Relaxed structures: CsB3H8

In CsB3H8, one B atom in 18 (5-fold site) was replaced by C or Si. All runs used one cell of 72 atoms, in which the atoms and the lattice relaxed.

CsB3H8 (Cmcm), relaxed in HSE06:
{"group": "Cmcm", "cell": {"a": 7.529, "b": 8.707, "c": 8.944}, "sites": [["B", "4c", 0, 0.3989, 0.25], ["B", "8f", 0, 0.2239, 0.1494], ["Cs", "4c", 0, 0.1755, 0.75], ["H", "8f", 0, 0.3561, 0.0918], ["H", "8g", 0.134, 0.4745, 0.25], ["H", "16h", 0.1357, 0.1674, 0.1029]]}

CsB3H8 (Cmcm), relaxed in r2SCAN:
{"group": "Cmcm", "cell": {"a": 7.363, "b": 8.603, "c": 8.83}, "sites": [["B", "4c", 0, 0.4012, 0.25], ["B", "8f", 0, 0.2237, 0.1479], ["Cs", "4c", 0, 0.1761, 0.75], ["H", "8f", 0, 0.3572, 0.0888], ["H", "8g", 0.1367, 0.4776, 0.25], ["H", "16h", 0.1386, 0.166, 0.1013]]}

CsB3H8 (Cmcm), relaxed in r2SCAN+D3(BJ):
{"group": "Cmcm", "cell": {"a": 7.254, "b": 8.499, "c": 8.711}, "sites": [["B", "4c", 0, 0.403, 0.25], ["B", "8f", 0, 0.2236, 0.1467], ["Cs", "4c", 0, 0.1755, 0.75], ["H", "8f", 0, 0.3586, 0.0865], ["H", "8g", 0.1386, 0.4803, 0.25], ["H", "16h", 0.1406, 0.165, 0.0996]]}

CsB3H8 (Cmcm), relaxed in HSEsol:
{"group": "Cmcm", "cell": {"a": 7.241, "b": 8.498, "c": 8.739}, "sites": [["B", "4c", 0, 0.4022, 0.25], ["B", "8f", 0, 0.2234, 0.1478], ["Cs", "4c", 0, 0.1756, 0.75], ["H", "8f", 0, 0.359, 0.0884], ["H", "8g", 0.1392, 0.4803, 0.25], ["H", "16h", 0.1414, 0.1655, 0.0997]]}

C substituting for B (5-fold site) in CsB3H8 (Cmcm), 1 in 18, spin-polarized, relaxed in PBEsol:
72
Lattice="-0.0929 -8.4961 0.0131 8.7768 0.0958 -0.0214 -0.0744 -4.2657 10.7678" pbc="T T T"
H 8.059 -5.407 -0.002
B 2.165 -3.345 0.024
B 1.283 -1.814 0.017
Cs 2.236 -6.942 0.108
H 3.582 -2.991 0.111
B 3.066 -1.827 0.065
H 7.908 -7.06 1.023
H 5.271 -6.994 0.977
H 6.657 -4.339 0.994
H 2.107 -4.026 1.029
H 0.815 -1.362 1.048
H 3.464 -1.328 1.104
H 5.19 -2.857 2.527
H 6.427 -8.658 2.574
H 0.976 -5.678 2.561
H 7.835 -2.854 2.552
H 3.508 -5.107 2.677
H 1.122 -8.328 2.846
H 3.544 -7.156 2.864
B 3.292 -6.082 3.382
Cs 6.561 -5.734 3.55
H 4.999 -9.695 3.558
H 7.824 -9.706 3.597
B 6.408 -9.337 3.582
B 1.295 -6.211 3.625
Cs 2.104 -2.749 3.62
B 5.61 -2.365 3.559
B 7.391 -2.367 3.578
C 1.025 -7.767 3.794
H 0.008 -7.974 4.19
H 1.712 -8.242 4.519
H 6.4 -8.662 4.594
H 3.596 -5.974 4.561
H 1.097 -5.499 4.606
H 7.814 -2.86 4.61
H 5.169 -2.847 4.588
H 3.374 -9.77 6.077
H 7.826 -7.035 6.131
H 6.46 -4.368 6.144
H 0.734 -9.964 6.172
H 5.19 -7.076 6.193
H 2.306 -4.045 6.199
B 3.017 -10.268 7.132
H 7.918 -5.368 7.138
H 3.704 -2.899 7.102
B 1.238 -10.376 7.202
Cs 6.521 -9.945 7.17
Cs 2.134 -6.928 7.199
B 5.629 -6.564 7.207
B 7.412 -6.535 7.164
H 5.085 -5.412 7.199
B 6.492 -5.025 7.165
B 2.317 -3.347 7.195
H 0.881 -3.068 7.276
H 3.459 -9.739 8.136
H 0.825 -9.862 8.227
H 7.869 -7.009 8.189
H 6.505 -4.342 8.171
H 2.416 -3.991 8.222
H 5.229 -7.048 8.253
H 7.862 -11.32 9.732
H 5.219 -11.247 9.685
H 6.611 -8.596 9.736
H 2.139 -8.276 9.775
H 3.458 -5.616 9.813
H 0.82 -5.544 9.761
B 5.648 -10.773 10.723
H 5.152 -9.601 10.728
B 6.579 -9.272 10.746
H 0.679 -7.235 10.709
B 7.431 -10.82 10.756
Cs 6.505 -5.691 10.751

C substituting for B (5-fold site) in CsB3H8 (Cmcm), 1 in 18, spin-polarized, relaxed in r2SCAN:
72
Lattice="-0.1056 -8.619 0.007 8.8819 0.1092 -0.0213 -0.0806 -4.3195 10.991" pbc="T T T"
H 8.132 -5.51 -0.009
B 2.184 -3.364 0.015
B 1.295 -1.829 0.005
Cs 2.249 -7.019 0.095
H 3.609 -2.997 0.104
B 3.097 -1.845 0.06
H 7.967 -7.154 1.008
H 5.347 -7.09 0.965
H 6.724 -4.444 0.986
H 2.122 -4.028 1.014
H 0.843 -1.368 1.026
H 3.474 -1.34 1.091
H 5.27 -2.879 2.612
H 7.902 -2.881 2.637
H 6.487 -8.815 2.651
H 0.933 -5.765 2.651
H 3.511 -5.193 2.751
H 1.124 -8.404 2.91
H 3.588 -7.222 2.959
B 3.329 -6.153 3.461
H 5.055 -9.85 3.634
Cs 6.646 -5.815 3.624
B 5.674 -2.386 3.637
H 7.887 -9.862 3.665
B 6.466 -9.479 3.653
B 1.284 -6.294 3.689
Cs 2.123 -2.758 3.69
B 7.473 -2.388 3.654
C 1.038 -7.859 3.855
H 0.039 -8.078 4.254
H 1.741 -8.319 4.561
H 3.636 -6.026 4.622
H 6.46 -8.818 4.659
H 1.104 -5.594 4.667
H 5.248 -2.873 4.656
H 7.881 -2.883 4.678
H 3.389 -9.897 6.237
H 0.765 -10.09 6.328
H 5.267 -7.169 6.35
H 7.889 -7.12 6.296
H 6.52 -4.466 6.299
H 2.349 -4.044 6.353
B 1.25 -10.516 7.349
B 3.048 -10.403 7.281
Cs 6.592 -10.091 7.319
Cs 2.15 -7.008 7.335
B 7.49 -6.617 7.319
H 5.145 -5.512 7.346
H 7.989 -5.459 7.291
B 6.554 -5.108 7.314
B 2.355 -3.364 7.345
H 3.743 -2.899 7.257
B 5.687 -6.652 7.356
H 0.91 -3.075 7.415
H 3.471 -9.872 8.279
H 7.933 -7.092 8.336
H 6.567 -4.439 8.312
H 0.849 -10.006 8.366
H 5.303 -7.14 8.391
H 2.45 -3.996 8.363
H 5.287 -11.396 9.915
H 7.919 -11.47 9.957
H 6.675 -8.754 9.965
H 2.154 -8.334 9.996
H 3.47 -5.683 10.041
H 0.845 -5.613 9.979
B 5.701 -10.918 10.944
H 5.208 -9.756 10.949
H 0.688 -7.293 10.926
B 7.503 -10.966 10.972
B 6.641 -9.415 10.968
Cs 6.569 -5.775 10.975

C substituting for B (5-fold site) in CsB3H8 (Cmcm), 1 in 18, spin-polarized, relaxed in r2SCAN+D3(BJ):
72
Lattice="-0.1117 -8.5104 0.0011 8.7575 0.1156 -0.0184 -0.0802 -4.2577 10.8108" pbc="T T T"
H 8.039 -5.422 -0.012
B 2.145 -3.343 0.015
B 1.262 -1.809 -0.001
Cs 2.215 -6.94 0.095
H 3.572 -2.98 0.106
B 3.061 -1.829 0.057
H 7.871 -7.066 1.005
H 5.255 -6.999 0.964
H 6.632 -4.355 0.981
H 2.078 -4.006 1.012
H 0.809 -1.345 1.018
H 3.437 -1.318 1.085
H 6.387 -8.67 2.587
H 0.907 -5.666 2.589
H 5.174 -2.844 2.554
H 7.805 -2.847 2.578
H 3.476 -5.126 2.688
H 1.081 -8.305 2.845
H 3.55 -7.148 2.924
B 3.286 -6.075 3.412
H 4.956 -9.705 3.566
H 7.787 -9.72 3.597
B 6.367 -9.336 3.586
B 1.247 -6.195 3.629
Cs 6.555 -5.732 3.568
Cs 2.097 -2.711 3.625
B 7.378 -2.352 3.593
B 5.582 -2.349 3.575
C 0.997 -7.76 3.79
H 0.001 -7.977 4.194
H 1.698 -8.226 4.489
H 6.363 -8.675 4.59
H 3.585 -5.932 4.572
H 1.06 -5.498 4.606
H 5.156 -2.837 4.593
H 7.788 -2.849 4.615
H 3.359 -9.754 6.119
H 0.739 -9.95 6.207
H 5.174 -7.075 6.227
H 7.791 -7.024 6.179
H 6.419 -4.37 6.182
H 2.33 -4.015 6.23
H 3.722 -2.868 7.137
B 1.223 -10.381 7.225
B 3.018 -10.266 7.159
Cs 6.5 -9.947 7.194
Cs 2.112 -6.919 7.208
B 5.59 -6.558 7.233
B 7.391 -6.518 7.199
H 5.044 -5.421 7.226
H 7.89 -5.361 7.171
B 6.453 -5.014 7.194
B 2.335 -3.334 7.221
H 0.887 -3.048 7.292
H 0.821 -9.871 8.242
H 3.439 -9.737 8.158
H 7.832 -6.994 8.215
H 6.463 -4.345 8.191
H 2.43 -3.967 8.237
H 5.206 -7.051 8.265
H 5.191 -11.244 9.737
H 7.821 -11.32 9.777
H 6.581 -8.601 9.784
H 2.117 -8.252 9.819
H 0.816 -5.528 9.794
H 3.436 -5.607 9.859
H 0.651 -7.208 10.741
B 5.607 -10.763 10.763
B 7.407 -10.813 10.791
H 5.112 -9.603 10.768
B 6.548 -9.265 10.784
Cs 6.469 -5.685 10.796

C substituting for B (5-fold site) in CsB3H8 (Cmcm), 1 in 18, spin-polarized, relaxed in HSEsol:
72
Lattice="-0.0963 -8.511 0.0083 8.7793 0.0995 -0.0222 -0.0772 -4.2672 10.8112" pbc="T T T"
H 8.053 -5.427 -0.01
B 2.163 -3.337 0.018
B 1.281 -1.811 0.012
Cs 2.231 -6.944 0.102
H 3.576 -2.98 0.106
B 3.067 -1.824 0.063
H 7.9 -7.071 1.011
H 5.278 -7.011 0.966
H 6.654 -4.367 0.986
H 2.102 -4.008 1.018
H 0.822 -1.354 1.035
H 3.454 -1.322 1.094
H 5.196 -2.853 2.55
H 6.429 -8.686 2.588
H 0.94 -5.685 2.589
H 7.828 -2.857 2.571
H 3.488 -5.124 2.693
H 1.1 -8.318 2.857
H 3.544 -7.161 2.892
B 3.292 -6.089 3.4
H 5.003 -9.715 3.574
H 7.818 -9.729 3.6
B 6.407 -9.356 3.591
B 1.277 -6.215 3.634
Cs 6.563 -5.743 3.562
Cs 2.104 -2.739 3.629
B 5.609 -2.363 3.576
B 7.393 -2.366 3.589
C 1.015 -7.77 3.802
H 0.01 -7.978 4.199
H 1.715 -8.237 4.51
H 6.402 -8.69 4.598
H 3.601 -5.97 4.566
H 1.096 -5.51 4.613
H 7.807 -2.859 4.616
H 5.175 -2.846 4.598
H 3.371 -9.774 6.113
H 0.745 -9.967 6.203
H 5.195 -7.089 6.226
H 7.818 -7.04 6.17
H 6.454 -4.39 6.178
H 2.315 -4.025 6.233
H 3.705 -2.885 7.135
B 1.239 -10.388 7.226
B 3.021 -10.277 7.159
Cs 6.523 -9.962 7.197
Cs 2.132 -6.933 7.222
B 5.625 -6.575 7.233
B 7.412 -6.54 7.195
H 5.086 -5.432 7.225
H 7.91 -5.379 7.169
B 6.488 -5.039 7.194
B 2.324 -3.337 7.225
H 0.892 -3.058 7.294
H 0.832 -9.88 8.246
H 3.454 -9.75 8.159
H 7.863 -7.012 8.214
H 6.501 -4.364 8.193
H 2.419 -3.975 8.245
H 5.234 -7.06 8.272
H 5.222 -11.266 9.732
H 7.854 -11.336 9.776
H 6.606 -8.626 9.783
H 2.135 -8.261 9.818
H 0.826 -5.547 9.804
H 3.451 -5.616 9.86
B 5.644 -10.79 10.763
B 7.43 -10.834 10.793
H 5.152 -9.626 10.767
B 6.573 -9.294 10.788
H 0.68 -7.226 10.752
Cs 6.5 -5.702 10.793

Si substituting for B (5-fold site) in CsB3H8 (Cmcm), 1 in 18, spin-polarized, relaxed in HSE06:
{"group": "Amm2", "cell": {"a": 9.334, "b": 22.982, "c": 8.672}, "sites": [["B", "2a", 0, 0, 0.251], ["B", "4c", 0.0966, 0, 0.4269], ["B", "4c", 0.3302, 0, 0.8998], ["B", "4d", 0, 0.1699, 0.7681], ["B", "4e", 0.5, 0.1649, 0.576], ["B", "8f", 0.0967, 0.1724, 0.9436], ["B", "8f", 0.4034, 0.1655, 0.4006], ["Cs", "2a", 0, 0, 0.8112], ["Cs", "2b", 0.5, 0, 0.5112], ["Cs", "4d", 0, 0.1651, 0.3395], ["Cs", "4e", 0.5, 0.1752, 0.0015], ["H", "4c", 0.1516, 0, 0.2942], ["H", "4c", 0.2575, 0, 0.0176], ["H", "4d", 0, 0.044, 0.1755], ["H", "4d", 0, 0.1251, 0.6956], ["H", "4d", 0, 0.2129, 0.6887], ["H", "4e", 0.5, 0.0507, 0.1529], ["H", "4e", 0.5, 0.121, 0.6521], ["H", "4e", 0.5, 0.2087, 0.6527], ["H", "8f", 0.1412, 0.1288, 0.005], ["H", "8f", 0.1416, 0.2178, 0.9949], ["H", "8f", 0.1417, 0.0444, 0.4839], ["H", "8f", 0.1517, 0.17, 0.8108], ["H", "8f", 0.324, 0.0447, 0.8273], ["H", "8f", 0.3482, 0.1649, 0.5334], ["H", "8f", 0.3585, 0.2102, 0.3455], ["H", "8f", 0.3586, 0.1213, 0.3427], ["Si", "2b", 0.5, 0, 0.0442]]}

Si substituting for B (5-fold site) in CsB3H8 (Cmcm), 1 in 18, spin-polarized, relaxed in PBEsol:
{"group": "Amm2", "cell": {"a": 9.044, "b": 21.991, "c": 8.451}, "sites": [["B", "2b", 0.5, 0, 0.9089], ["B", "4c", 0.1701, 0, 0.5718], ["B", "4c", 0.4011, 0, 0.0895], ["B", "4d", 0, 0.1654, 0.2472], ["B", "4e", 0.5, 0.1696, 0.4255], ["B", "8f", 0.0988, 0.1656, 0.0671], ["B", "8f", 0.401, 0.1709, 0.6058], ["Cs", "2a", 0, 0, 0.1816], ["Cs", "2b", 0.5, 0, 0.4739], ["Cs", "4d", 0, 0.1735, 0.6685], ["Cs", "4e", 0.5, 0.165, 0.0011], ["H", "4c", 0.2512, 0, 0.6899], ["H", "4c", 0.3432, 0, 0.9523], ["H", "4d", 0, 0.0534, 0.8374], ["H", "4d", 0, 0.1196, 0.3276], ["H", "4d", 0, 0.2115, 0.3268], ["H", "4e", 0.5, 0.0462, 0.8298], ["H", "4e", 0.5, 0.1231, 0.3477], ["H", "4e", 0.5, 0.2152, 0.3442], ["H", "8f", 0.1462, 0.1189, 0.0085], ["H", "8f", 0.1465, 0.2126, 0.0099], ["H", "8f", 0.157, 0.1653, 0.2043], ["H", "8f", 0.1739, 0.0471, 0.4962], ["H", "8f", 0.3432, 0.1695, 0.4685], ["H", "8f", 0.3534, 0.0468, 0.148], ["H", "8f", 0.3536, 0.2183, 0.6608], ["H", "8f", 0.354, 0.1245, 0.6663], ["Si", "2a", 0, 0, 0.7248]]}

Si substituting for B (5-fold site) in CsB3H8 (Cmcm), 1 in 18, spin-polarized, relaxed in r2SCAN:
{"group": "Amm2", "cell": {"a": 9.14, "b": 22.444, "c": 8.589}, "sites": [["B", "2b", 0.5, 0, 0.912], ["B", "4c", 0.1695, 0, 0.571], ["B", "4c", 0.4011, 0, 0.0899], ["B", "4d", 0, 0.1658, 0.2438], ["B", "4e", 0.5, 0.1696, 0.429], ["B", "8f", 0.0989, 0.1658, 0.0663], ["B", "8f", 0.401, 0.1705, 0.6067], ["Cs", "2a", 0, 0, 0.1795], ["Cs", "2b", 0.5, 0, 0.4741], ["Cs", "4d", 0, 0.1731, 0.6653], ["Cs", "4e", 0.5, 0.1651, 0.004], ["H", "4c", 0.249, 0, 0.6859], ["H", "4c", 0.3442, 0, 0.9564], ["H", "4d", 0, 0.0518, 0.8306], ["H", "4d", 0, 0.121, 0.3211], ["H", "4d", 0, 0.2106, 0.3206], ["H", "4e", 0.5, 0.0449, 0.8358], ["H", "4e", 0.5, 0.1244, 0.3536], ["H", "4e", 0.5, 0.2141, 0.351], ["H", "8f", 0.1441, 0.1204, 0.0085], ["H", "8f", 0.1442, 0.2114, 0.0091], ["H", "8f", 0.1559, 0.1657, 0.2001], ["H", "8f", 0.1737, 0.0457, 0.4971], ["H", "8f", 0.3441, 0.1696, 0.4728], ["H", "8f", 0.3557, 0.0454, 0.1482], ["H", "8f", 0.3559, 0.2164, 0.6622], ["H", "8f", 0.356, 0.1253, 0.666], ["Si", "2a", 0, 0, 0.7212]]}

Si substituting for B (5-fold site) in CsB3H8 (Cmcm), 1 in 18, spin-polarized, relaxed in r2SCAN+D3(BJ):
{"group": "Amm2", "cell": {"a": 8.985, "b": 22.068, "c": 8.501}, "sites": [["B", "2b", 0.5, 0, 0.91], ["B", "4c", 0.1699, 0, 0.5737], ["B", "4c", 0.3994, 0, 0.0895], ["B", "4d", 0, 0.166, 0.2441], ["B", "4e", 0.5, 0.1695, 0.4275], ["B", "8f", 0.1005, 0.1658, 0.065], ["B", "8f", 0.3994, 0.1702, 0.6069], ["Cs", "2a", 0, 0, 0.1807], ["Cs", "2b", 0.5, 0, 0.4729], ["Cs", "4d", 0, 0.172, 0.6637], ["Cs", "4e", 0.5, 0.165, 0.0038], ["H", "4c", 0.252, 0, 0.6886], ["H", "4c", 0.3414, 0, 0.9548], ["H", "4d", 0, 0.0526, 0.8375], ["H", "4d", 0, 0.1206, 0.3225], ["H", "4d", 0, 0.2116, 0.3214], ["H", "4e", 0.5, 0.0456, 0.833], ["H", "4e", 0.5, 0.1237, 0.351], ["H", "4e", 0.5, 0.2147, 0.349], ["H", "8f", 0.1463, 0.1196, 0.0068], ["H", "8f", 0.1465, 0.2121, 0.0066], ["H", "8f", 0.1587, 0.1659, 0.2], ["H", "8f", 0.1733, 0.0464, 0.4989], ["H", "8f", 0.3413, 0.1694, 0.4717], ["H", "8f", 0.3534, 0.0462, 0.1487], ["H", "8f", 0.3536, 0.2168, 0.6633], ["H", "8f", 0.354, 0.1242, 0.6668], ["Si", "2a", 0, 0, 0.7273]]}

Si substituting for B (5-fold site) in CsB3H8 (Cmcm), 1 in 18, spin-polarized, relaxed in HSEsol:
{"group": "Amm2", "cell": {"a": 9.07, "b": 22.088, "c": 8.468}, "sites": [["B", "2b", 0.5, 0, 0.9114], ["B", "4c", 0.1702, 0, 0.5697], ["B", "4c", 0.4012, 0, 0.091], ["B", "4d", 0, 0.1654, 0.2438], ["B", "4e", 0.5, 0.1698, 0.429], ["B", "8f", 0.0987, 0.1656, 0.0647], ["B", "8f", 0.4011, 0.1714, 0.6084], ["Cs", "2a", 0, 0, 0.179], ["Cs", "2b", 0.5, 0, 0.4751], ["Cs", "4d", 0, 0.1737, 0.6659], ["Cs", "4e", 0.5, 0.165, 0.0036], ["H", "4c", 0.2485, 0, 0.6883], ["H", "4c", 0.3443, 0, 0.9551], ["H", "4d", 0, 0.0528, 0.8323], ["H", "4d", 0, 0.1199, 0.323], ["H", "4d", 0, 0.211, 0.3225], ["H", "4e", 0.5, 0.0457, 0.8334], ["H", "4e", 0.5, 0.1235, 0.3527], ["H", "4e", 0.5, 0.2148, 0.3484], ["H", "8f", 0.1452, 0.1194, 0.0062], ["H", "8f", 0.1454, 0.2121, 0.0075], ["H", "8f", 0.1559, 0.1653, 0.2008], ["H", "8f", 0.1752, 0.0466, 0.495], ["H", "8f", 0.3443, 0.1697, 0.4722], ["H", "8f", 0.3545, 0.0463, 0.1495], ["H", "8f", 0.3546, 0.2185, 0.6625], ["H", "8f", 0.3551, 0.1257, 0.6696], ["Si", "2a", 0, 0, 0.721]]}
